Relaxed structures: NiTa2O6

Films of NiTa2O6 with (100) faces were cut to different thicknesses. Each has the bulk's composition, and bare surfaces. The in-plane lattice was held at the bulk's, and all atoms relaxed.

NiTa2O6 (P42/mnm), spin-polarized, relaxed in HSE06:
{"group": "P4_2/mnm", "cell": {"a": 4.73, "c": 9.101}, "sites": [["Ni", "2a", 0, 0, 0], ["O", "4f", 0.1889, 0.8111, 0.5], ["O", "8j", 0.203, 0.797, 0.175], ["Ta", "4e", 0, 0, 0.3313]]}

The (100) surface of NiTa2O6 (P42/mnm), 4.7 Å film, spin-polarized, relaxed in HSE06:
18
Lattice="4.7301 0 0 0 9.1005 0 0 0 17.2786" pbc="T T F"
O 4.064 1.607 6.44
O 4.064 7.493 6.44
O 3.788 4.55 6.525
Ni 4.554 0 7.51
Ta 4.473 3.025 7.475
Ta 4.473 6.075 7.475
O 1.011 4.55 8.106
O 0.978 1.612 8.346
O 0.978 7.489 8.346
O 3.343 2.939 8.933
O 3.343 6.162 8.933
O 3.376 0 9.172
Ta 2.108 1.525 9.803
Ni 2.189 4.55 9.768
Ta 2.108 7.576 9.803
O 1.423 0 10.753
O 1.698 2.943 10.839
O 1.698 6.157 10.839

The (100) surface of NiTa2O6 (P42/mnm), 4.7 Å film, spin-polarized, relaxed in PBEsol:
18
Lattice="4.7265 0 0 0 8.9984 0 0 0 17.2786" pbc="T T F"
O 4.067 1.535 6.434
O 4.067 7.463 6.434
O 3.803 4.499 6.485
Ta 4.468 2.978 7.464
Ta 4.468 6.021 7.464
Ni 4.544 0 7.556
O 1.028 4.499 8.087
O 0.957 1.576 8.363
O 0.957 7.423 8.363
O 3.32 2.923 8.915
O 3.32 6.075 8.915
O 3.392 0 9.192
Ni 2.181 4.499 9.722
Ta 2.105 1.521 9.814
Ta 2.105 7.477 9.814
O 1.44 0 10.793
O 1.703 2.964 10.845
O 1.703 6.034 10.845

The (100) surface of NiTa2O6 (P42/mnm), 4.7 Å film, spin-polarized, relaxed in r2SCAN:
18
Lattice="4.7275 0 0 0 9.0844 0 0 0 17.2786" pbc="T T F"
O 4.022 1.588 6.462
O 3.783 4.542 6.528
O 4.022 7.496 6.462
Ni 4.557 0 7.527
Ta 4.472 3.016 7.481
Ta 4.472 6.069 7.481
O 1.035 4.542 8.095
O 1.002 1.596 8.316
O 1.002 7.488 8.316
O 3.366 2.946 8.963
O 3.366 6.139 8.963
O 3.398 0 9.184
Ta 2.108 1.527 9.798
Ni 2.193 4.542 9.751
Ta 2.108 7.558 9.798
O 1.419 0 10.751
O 1.658 2.954 10.816
O 1.658 6.13 10.816

The (100) surface of NiTa2O6 (P42/mnm), 4.7 Å film, spin-polarized, relaxed in r2SCAN+rVV10:
18
Lattice="4.712 0 0 0 9.0712 0 0 0 17.2786" pbc="T T F"
O 3.98 1.586 6.479
O 3.762 4.536 6.542
O 3.98 7.486 6.479
Ni 4.543 0 7.527
Ta 4.46 3.01 7.488
Ta 4.46 6.061 7.488
O 1.046 4.536 8.087
O 1.02 1.59 8.291
O 1.02 7.481 8.291
O 3.376 2.945 8.987
O 3.376 6.126 8.987
O 3.402 0 9.191
Ta 2.104 1.525 9.79
Ni 2.187 4.536 9.751
Ta 2.104 7.546 9.79
O 1.406 0 10.737
O 1.624 2.95 10.8
O 1.624 6.121 10.8

The (100) surface of NiTa2O6 (P42/mnm), 7.1 Å film, spin-polarized, relaxed in HSE06:
27
Lattice="4.7301 0 0 0 9.1005 0 0 0 19.6418" pbc="T T F"
O 4.218 1.615 6.436
O 4.218 7.485 6.436
O 4.021 4.55 6.5
Ni 0.072 0 7.43
Ta 4.626 3.017 7.499
Ta 4.626 6.083 7.499
O 1.124 4.55 8.182
O 1.13 1.65 8.342
O 1.13 7.451 8.342
O 3.388 2.972 8.909
O 3.388 6.129 8.909
O 3.345 0 8.989
Ta 2.365 1.496 9.821
Ni 2.365 4.55 9.821
Ta 2.365 7.604 9.821
O 1.385 0 10.652
O 1.342 2.972 10.732
O 1.342 6.129 10.732
O 3.6 1.65 11.3
O 3.6 7.451 11.3
O 3.607 4.55 11.46
Ta 0.104 3.017 12.143
Ta 0.104 6.083 12.143
Ni 4.658 0 12.211
O 0.71 4.55 13.142
O 0.513 1.615 13.206
O 0.513 7.485 13.206

The (100) surface of NiTa2O6 (P42/mnm), 7.1 Å film, spin-polarized, relaxed in PBEsol:
27
Lattice="4.7265 0 0 0 8.9984 0 0 0 19.6418" pbc="T T F"
O 4.17 1.549 6.456
O 4.071 4.499 6.453
O 4.17 7.449 6.456
Ni 0.034 0 7.487
Ta 4.625 2.973 7.499
Ta 4.625 6.025 7.499
O 1.139 4.499 8.197
O 1.143 1.623 8.318
O 1.143 7.376 8.318
O 3.39 2.969 8.917
O 3.39 6.03 8.917
O 3.377 0 9.002
Ta 2.363 1.493 9.821
Ni 2.363 4.499 9.821
Ta 2.363 7.505 9.821
O 1.349 0 10.64
O 1.336 2.969 10.725
O 1.336 6.03 10.725
O 3.583 1.623 11.324
O 3.583 7.376 11.324
O 3.587 4.499 11.444
Ta 0.101 2.973 12.143
Ta 0.101 6.025 12.143
Ni 4.692 0 12.155
O 0.557 1.549 13.186
O 0.655 4.499 13.189
O 0.557 7.449 13.186

The (100) surface of NiTa2O6 (P42/mnm), 7.1 Å film, spin-polarized, relaxed in r2SCAN:
27
Lattice="4.7275 0 0 0 9.0844 0 0 0 19.6418" pbc="T T F"
O 4.177 1.593 6.456
O 4.025 4.542 6.488
O 4.177 7.491 6.456
Ni 0.062 0 7.46
Ta 4.621 3.009 7.499
Ta 4.621 6.076 7.499
O 1.137 4.542 8.184
O 1.144 1.64 8.322
O 1.144 7.444 8.322
O 3.398 2.98 8.927
O 3.398 6.105 8.927
O 3.366 0 9.001
Ta 2.364 1.498 9.821
Ni 2.364 4.542 9.821
Ta 2.364 7.587 9.821
O 1.361 0 10.641
O 1.329 2.98 10.715
O 1.329 6.105 10.715
O 3.584 1.64 11.32
O 3.584 7.444 11.32
O 3.591 4.542 11.458
Ta 0.106 3.009 12.143
Ta 0.106 6.076 12.143
Ni 4.666 0 12.182
O 0.551 1.593 13.186
O 0.702 4.542 13.154
O 0.551 7.491 13.186

The (100) surface of NiTa2O6 (P42/mnm), 7.1 Å film, spin-polarized, relaxed in r2SCAN+rVV10:
27
Lattice="4.712 0 0 0 9.0712 0 0 0 19.6418" pbc="T T F"
O 4.14 1.588 6.472
O 4.002 4.536 6.498
O 4.14 7.483 6.472
Ni 0.062 0 7.467
Ta 4.608 3.004 7.505
Ta 4.608 6.067 7.505
O 1.145 4.536 8.18
O 1.155 1.635 8.307
O 1.155 7.436 8.307
O 3.401 2.978 8.946
O 3.401 6.093 8.946
O 3.37 0 9.014
Ta 2.356 1.496 9.821
Ni 2.356 4.536 9.821
Ta 2.356 7.575 9.821
O 1.342 0 10.628
O 1.311 2.978 10.696
O 1.311 6.093 10.696
O 3.557 1.635 11.335
O 3.557 7.436 11.335
O 3.567 4.536 11.462
Ta 0.104 3.004 12.137
Ta 0.104 6.067 12.137
Ni 4.65 0 12.175
O 0.71 4.536 13.144
O 0.572 1.588 13.17
O 0.572 7.483 13.17

The (100) surface of NiTa2O6 (P42/mnm), 9.5 Å film, spin-polarized, relaxed in HSE06:
36
Lattice="4.7301 0 0 0 9.1005 0 0 0 22.0051" pbc="T T F"
O 4.14 1.617 6.42
O 4.14 7.484 6.42
O 3.923 4.55 6.499
Ni 4.684 0 7.449
Ta 4.537 3.013 7.487
Ta 4.537 6.087 7.487
O 1.036 4.55 8.158
O 1.037 1.633 8.352
O 1.037 7.467 8.352
O 3.298 2.974 8.892
O 3.298 6.127 8.892
O 3.241 0 8.966
Ta 2.257 1.515 9.824
Ni 2.24 4.55 9.767
Ta 2.257 7.586 9.824
O 1.36 0 10.693
O 1.323 2.954 10.756
O 1.323 6.147 10.756
O 3.688 1.597 11.249
O 3.688 7.504 11.249
O 3.725 4.55 11.312
Ni 4.605 0 12.238
Ta 4.622 3.035 12.181
Ta 4.622 6.065 12.181
O 0.875 4.55 13.039
O 0.933 1.577 13.113
O 0.933 7.524 13.113
O 3.402 2.917 13.653
O 3.402 6.184 13.653
O 3.401 0 13.848
Ta 2.172 1.537 14.518
Ta 2.172 7.563 14.518
Ni 2.319 4.55 14.556
O 1.558 0 15.506
O 1.775 2.934 15.585
O 1.775 6.167 15.585

The (100) surface of NiTa2O6 (P42/mnm), 9.5 Å film, spin-polarized, relaxed in PBEsol:
36
Lattice="4.7265 0 0 0 8.9984 0 0 0 22.0051" pbc="T T F"
O 4.085 1.551 6.441
O 4.085 7.448 6.441
O 3.992 4.499 6.454
Ni 4.654 0 7.493
Ta 4.54 2.964 7.491
Ta 4.54 6.034 7.491
O 1.051 4.499 8.19
O 1.052 1.603 8.322
O 1.052 7.396 8.322
O 3.3 2.971 8.9
O 3.3 6.027 8.9
O 3.27 0 8.966
Ta 2.258 1.505 9.822
Ni 2.244 4.499 9.772
Ta 2.258 7.493 9.822
O 1.329 0 10.682
O 1.309 2.945 10.747
O 1.309 6.054 10.747
O 3.672 1.554 11.258
O 3.693 4.499 11.323
O 3.672 7.444 11.258
Ni 4.607 0 12.233
Ta 4.621 2.994 12.183
Ta 4.621 6.005 12.183
O 0.907 4.499 13.039
O 0.936 1.528 13.105
O 0.936 7.47 13.105
O 3.415 2.897 13.683
O 3.415 6.102 13.683
O 3.415 0 13.815
Ta 2.177 1.535 14.514
Ni 2.291 4.499 14.512
Ta 2.177 7.464 14.514
O 1.629 0 15.551
O 1.721 2.949 15.564
O 1.721 6.05 15.564

The (100) surface of NiTa2O6 (P42/mnm), 9.5 Å film, spin-polarized, relaxed in r2SCAN:
36
Lattice="4.7275 0 0 0 9.0844 0 0 0 22.0051" pbc="T T F"
O 4.101 1.594 6.439
O 4.101 7.49 6.439
O 3.937 4.542 6.485
Ni 4.677 0 7.472
Ta 4.535 3.003 7.488
Ta 4.535 6.081 7.488
O 1.048 4.542 8.169
O 1.05 1.623 8.332
O 1.05 7.462 8.332
O 3.308 2.983 8.906
O 3.308 6.102 8.906
O 3.261 0 8.971
Ta 2.258 1.514 9.823
Ni 2.244 4.542 9.77
Ta 2.258 7.57 9.823
O 1.341 0 10.685
O 1.313 2.958 10.745
O 1.313 6.126 10.745
O 3.677 1.584 11.26
O 3.705 4.542 11.32
O 3.677 7.5 11.26
Ni 4.608 0 12.235
Ta 4.621 3.028 12.182
Ta 4.621 6.056 12.182
O 0.897 4.542 13.034
O 0.944 1.56 13.099
O 0.944 7.525 13.099
O 3.414 2.92 13.673
O 3.414 6.165 13.673
O 3.412 0 13.836
Ta 2.172 1.539 14.517
Ni 2.313 4.542 14.533
Ta 2.172 7.546 14.517
O 1.573 0 15.52
O 1.737 2.948 15.566
O 1.737 6.137 15.566

The (100) surface of NiTa2O6 (P42/mnm), 9.5 Å film, spin-polarized, relaxed in r2SCAN+rVV10:
36
Lattice="4.712 0 0 0 9.0712 0 0 0 22.0051" pbc="T T F"
O 4.064 1.59 6.457
O 3.916 4.536 6.498
O 4.064 7.481 6.457
Ni 4.665 0 7.479
Ta 4.522 2.999 7.497
Ta 4.522 6.072 7.497
O 1.056 4.536 8.169
O 1.061 1.618 8.321
O 1.061 7.454 8.321
O 3.31 2.982 8.927
O 3.31 6.089 8.927
O 3.265 0 8.986
Ta 2.251 1.511 9.825
Ni 2.238 4.536 9.776
Ta 2.251 7.56 9.825
O 1.323 0 10.678
O 1.298 2.957 10.734
O 1.298 6.114 10.734
O 3.654 1.579 11.271
O 3.679 4.536 11.327
O 3.654 7.492 11.271
Ni 4.594 0 12.229
Ta 4.607 3.024 12.18
Ta 4.607 6.047 12.18
O 0.909 4.536 13.02
O 0.954 1.554 13.078
O 0.954 7.518 13.078
O 3.417 2.918 13.684
O 3.417 6.153 13.684
O 3.412 0 13.836
Ta 2.166 1.537 14.508
Ni 2.309 4.536 14.526
Ta 2.166 7.534 14.508
O 1.56 0 15.507
O 1.708 2.946 15.548
O 1.708 6.126 15.548
